Crystal record: CsRbK4I6 (C2/m)

CsRbK4I6 was built from CsK2Br3 (P-3m1) by replacing 50% of the Cs by Rb in an ordered pattern, then replacing Br by I.

Method
The geometry is from HSE06 (VASP, 450 eV cutoff) under symmetry constraints. Values from r2SCAN (VASP) and the machine-learned potential PET-OMat-S follow a separate relaxation.

Computing times, on virtual CPUs of a shared Intel Xeon server
Method | k-points | One run
HSE06 (VASP) | 3×3×3 | 14 min on 16 CPUs
r2SCAN (VASP) | 5×5×5 | 4.4 min on 12 CPUs
HSE12 (VASP) | 3×3×3 | 11 min on 16 CPUs
PET-OMat-S | n/a | under 1 s on 1 CPU
One run is the wall time to compute the 12-atom cell from scratch, at fixed geometry with those k-points, plus any analysis of its bands, orbitals and charges, which differs between methods. Semilocal runs correct the energies, forces and stresses of HSE06 (VASP) for a coarse k-mesh, and a single run's time leaves them out.

Spin-orbit coupling is left out of the properties listed below, though the crystal holds I. The formation energy's elemental references include the I2 molecule. The HSE06 k-mesh is coarse, which can put its gap about 0.1 eV off.

Structure
The crystal is monoclinic (C2/m). Its primitive cell in extended XYZ format, in Å:
12
Lattice="-5.1607 0 0 0 8.9461 0.0009 2.5804 -4.4743 -12.69" pbc="T T T"
K -2.58 -1.507 -8.393
K 0 2.994 -8.33
K 0 5.978 -4.296
K -2.58 1.478 -4.359
I -2.58 4.499 -6.317
I 0 -0.027 -6.372
I -2.58 7.522 -2.277
I 0 2.916 -2.349
I 0 -3.05 -10.412
I -2.58 1.556 -10.34
Rb 0 0 0
Cs -2.58 4.473 0

Properties
Band gap (eV): HSE06 gives 4.81, r2SCAN gives 4.48
Formation energy (eV/atom): HSE06 gives −1.693, r2SCAN gives −1.835, PET-OMat-S gives −1.608
Volume per atom (Å³): HSE06 gives 48.82, r2SCAN gives 47.88, PET-OMat-S gives 49.65
Bulk modulus (GPa): PET-OMat-S gives 10
Harmonic-mean electron mass (m_e): r2SCAN gives 0.348

In HSE06 the gap is direct; the valence edge is mainly I p. Local-orbital LDA in the program SIESTA disagrees on the volume per atom, giving 41.57 Å³.

Stability
At 0 K, PET-OMat-S finds no imaginary vibration in a supercell of 48 atoms.